Relaxed structures: NiAgIn4

One point defect at a time was put into NiAgIn4: Ni vacancy; In-on-Ni antisite; Ni-on-In antisite. The perfect cell has 24 atoms. Its lattice was held, and the atoms relaxed.

A neutral Ni vacancy in NiAgIn4 (P4/mmm), 24-atom cell, relaxed in r2SCAN:
{"group": "I4/mmm", "cell": {"a": 8.844, "c": 13.264}, "sites": [["Ag", "8f", 0.25, 0.25, 0.25], ["In", "16n", 0, 0.2493, 0.3862], ["In", "16n", 0, 0.2498, 0.1144], ["Ni", "2b", 0, 0, 0.5], ["Ni", "4c", 0, 0.5, 0]]}

A neutral Ni vacancy in NiAgIn4 (P4/mmm), 24-atom cell, relaxed in PBEsol:
{"group": "I4/mmm", "cell": {"a": 8.791, "c": 13.15}, "sites": [["Ag", "8f", 0.25, 0.25, 0.25], ["In", "16n", 0, 0.2491, 0.1146], ["In", "16n", 0, 0.2495, 0.3856], ["Ni", "2b", 0, 0, 0.5], ["Ni", "4c", 0, 0.5, 0]]}

A neutral In-on-Ni antisite in NiAgIn4 (P4/mmm), 24-atom cell, relaxed in r2SCAN:
{"group": "I4/mmm", "cell": {"a": 8.844, "c": 13.264}, "sites": [["Ag", "8f", 0.25, 0.25, 0.25], ["In", "2a", 0, 0, 0], ["In", "16n", 0, 0.245, 0.3871], ["In", "16n", 0, 0.2713, 0.1235], ["Ni", "2b", 0, 0, 0.5], ["Ni", "4c", 0, 0.5, 0]]}

A neutral In-on-Ni antisite in NiAgIn4 (P4/mmm), 24-atom cell, relaxed in PBEsol:
{"group": "I4/mmm", "cell": {"a": 8.791, "c": 13.15}, "sites": [["Ag", "8f", 0.25, 0.25, 0.25], ["In", "2a", 0, 0, 0], ["In", "16n", 0, 0.245, 0.3866], ["In", "16n", 0, 0.271, 0.124], ["Ni", "2b", 0, 0, 0.5], ["Ni", "4c", 0, 0.5, 0]]}

A neutral Ni-on-In antisite in NiAgIn4 (P4/mmm), 24-atom cell, relaxed in r2SCAN:
24
Lattice="0 8.8443 0 -8.8443 0 0 4.4222 4.4222 6.6319" pbc="T T T"
Ni -4.422 4.399 0.164
Ni -4.422 8.868 0.164
Ni 0 2.211 1.234
In 0 6.633 1.372
In -6.795 4.285 1.487
In -2.049 4.285 1.487
In -6.795 8.981 1.487
In -2.049 8.981 1.487
In -4.422 2.211 1.714
In -4.422 6.633 1.688
Ag -1.907 2.211 3.295
Ag 1.907 2.211 3.295
Ag -2.117 6.633 3.296
Ag 2.117 6.633 3.296
In -4.422 11.055 4.941
In -2.148 4.413 5.099
In 2.148 4.413 5.099
In -2.148 8.853 5.099
In 2.148 8.853 5.099
In -4.422 6.633 5.164
In 0 6.633 5.261
In 0 11.055 5.355
Ni -4.422 4.419 6.5
Ni -4.422 8.848 6.5

A neutral Ni-on-In antisite in NiAgIn4 (P4/mmm), 24-atom cell, relaxed in PBEsol:
24
Lattice="0 8.7907 0 -8.7907 0 0 4.3954 4.3954 6.5751" pbc="T T T"
Ni -4.395 4.371 0.163
Ni -4.395 8.815 0.163
Ni 0 2.198 1.233
In 0 6.593 1.368
In -6.756 4.259 1.481
In -2.035 4.259 1.481
In -6.756 8.927 1.481
In -2.035 8.927 1.481
In -4.395 2.198 1.708
In -4.395 6.593 1.682
Ag -1.891 2.198 3.268
Ag 1.891 2.198 3.268
Ag -2.104 6.593 3.267
Ag 2.104 6.593 3.267
In -4.395 10.988 4.892
In -2.137 4.386 5.047
In 2.137 4.386 5.047
In -2.137 8.8 5.047
In 2.137 8.8 5.047
In -4.395 6.593 5.113
In 0 6.593 5.207
In 0 10.988 5.308
Ni -4.395 4.389 6.443
Ni -4.395 8.797 6.443
